Ca2Au2Zn (P4/mbm)

The starting structure is a calculated one from the Alexandria database (agm002966354).

Method
r2SCAN: meta-GGA DFT (VASP), gave the structure
HSE06: hybrid DFT (VASP), at the r2SCAN geometry
PBEsol: plane-wave DFT (VASP), relaxed for itself
PET-MAD-S 1.6: machine-learned potential, relaxed for itself

Computing times, on virtual CPUs of a shared Intel Xeon server
Method | k-points | One run
r2SCAN (VASP) | 4×4×8 | not given
r2SCAN (GPAW) | 4×4×8 | 29 min on 8 CPUs
PBEsol (VASP) | 4×4×8 | not given
MS0 (VASP) | 4×4×8 | not given
HSE06 (VASP) | 4×4×8 | not given
sX-LDA (VASP) | 4×4×8 | not given
PET-MAD-S 1.6 | n/a | under 1 s on 1 CPU
One run is the wall time to compute the 10-atom cell from scratch, at fixed geometry with those k-points, plus any analysis of its bands, orbitals and charges, which differs between methods. HSE06 (VASP) takes its exact exchange from every second k-point along each axis. sX-LDA (VASP) takes its exact exchange from every second k-point along each axis.

HSE06 tends to make a metal's bands too wide and its moments too large, so a GGA is often nearer to measurement. The density of states is a broadened average over interpolated bands, and can be 20% or more from the value at the Fermi level itself.

Structure
The crystal is tetragonal (P4/mbm). Its primitive cell in extended XYZ format, in Å:
10
Lattice="7.422 0 0 0 7.422 0 0 0 4.2336" pbc="T T T"
Ca 1.263 4.974 0
Ca 6.159 2.448 0
Ca 2.448 1.263 0
Ca 4.974 6.159 0
Zn 0 0 2.117
Zn 3.711 3.711 2.117
Au 2.7 6.411 2.117
Au 4.722 1.011 2.117
Au 1.011 2.7 2.117
Au 6.411 4.722 2.117

Properties
Property | r2SCAN | HSE06 | PBEsol | PET-MAD-S 1.6
Formation energy (eV/atom) | −0.644 | n/a | −0.582 | −0.646
Volume per atom (Å³) | 23.32 | n/a | 22.59 | 23.39
Bulk modulus (GPa) | n/a | n/a | 59 | 53
Density of states at E_F (states/eV per atom) | 0.52 | 0.40 | 0.52 | n/a
Highest phonon at Γ (cm⁻¹) | n/a | n/a | 240 | 234

It has no band gap in r2SCAN. It has none in HSE06 or sX-LDA either.

Stability
At 0 K, PBEsol finds no imaginary vibration at the zone centre, though PET-MAD-S 1.6 finds a vibration that is very soft or unstable.